Relaxed structures: MgZnSiGeO6

In MgZnSiGeO6, one Mg atom in 4 was replaced by Ga, Cd or Sb. All runs used one cell of 40 atoms, in which the atoms and the lattice relaxed.

Ga substituting for Mg in MgZnSiGeO6 (R3), 1 in 4, relaxed in PBE:
{"group": "R3", "cell": {"a": 9.87, "c": 14.008}, "sites": [["Ga", "3a", 0, 0, 0.3666], ["Ge", "3a", 0, 0, 0.1548], ["Ge", "9b", 0.1667, 0.831, 0.4899], ["Mg", "9b", 0.0001, 0.5003, 0.3599], ["O", "9b", 0.0218, 0.8543, 0.2418], ["O", "9b", 0.0226, 0.6809, 0.095], ["O", "9b", 0.0238, 0.1832, 0.0944], ["O", "9b", 0.0255, 0.357, 0.2428], ["O", "9b", 0.1436, 0.6674, 0.2433], ["O", "9b", 0.1513, 0.0071, 0.762], ["O", "9b", 0.1586, 0.4794, 0.0942], ["O", "9b", 0.1655, 0.1416, 0.9108], ["Si", "3a", 0, 0, 0.8413], ["Si", "9b", 0.0005, 0.5017, 0.8416], ["Zn", "3a", 0, 0, 0.629], ["Zn", "9b", 0.0013, 0.4995, 0.627]]}

Cd substituting for Mg in MgZnSiGeO6 (R3), 1 in 4, relaxed in PBE:
{"group": "R3", "cell": {"a": 9.876, "c": 14.1}, "sites": [["Cd", "3a", 0, 0, 0.3642], ["Ge", "3a", 0, 0, 0.1532], ["Ge", "9b", 0.1679, 0.8316, 0.4911], ["Mg", "9b", 0.0007, 0.5, 0.3609], ["O", "9b", 0.0203, 0.851, 0.2379], ["O", "9b", 0.022, 0.1794, 0.0939], ["O", "9b", 0.0233, 0.355, 0.2456], ["O", "9b", 0.0248, 0.6794, 0.0937], ["O", "9b", 0.1444, 0.4642, 0.0968], ["O", "9b", 0.1447, 0.6674, 0.242], ["O", "9b", 0.1506, 0.0069, 0.7632], ["O", "9b", 0.1659, 0.142, 0.9106], ["Si", "3a", 0, 0, 0.841], ["Si", "9b", 0.0017, 0.5002, 0.8408], ["Zn", "3a", 0, 0, 0.6282], ["Zn", "9b", 0.0019, 0.5011, 0.6279]]}

Sb substituting for Mg in MgZnSiGeO6 (R3), 1 in 4, relaxed in PBE:
{"group": "R3", "cell": {"a": 9.945, "c": 14.4}, "sites": [["Ge", "3a", 0, 0, 0.1461], ["Ge", "9b", 0.1681, 0.3378, 0.4952], ["Mg", "9b", 0.0034, 0.5045, 0.3636], ["O", "9b", 0.0005, 0.8095, 0.5776], ["O", "9b", 0.0154, 0.8443, 0.233], ["O", "9b", 0.0259, 0.6754, 0.0956], ["O", "9b", 0.0268, 0.3533, 0.2439], ["O", "9b", 0.0272, 0.1864, 0.091], ["O", "9b", 0.151, 0.0056, 0.766], ["O", "9b", 0.1532, 0.4742, 0.1021], ["O", "9b", 0.1647, 0.1373, 0.9115], ["Sb", "3a", 0, 0, 0.3616], ["Si", "3a", 0, 0, 0.8402], ["Si", "9b", 0.0006, 0.504, 0.8406], ["Zn", "3a", 0, 0, 0.6254], ["Zn", "9b", 0.0099, 0.5032, 0.6221]]}
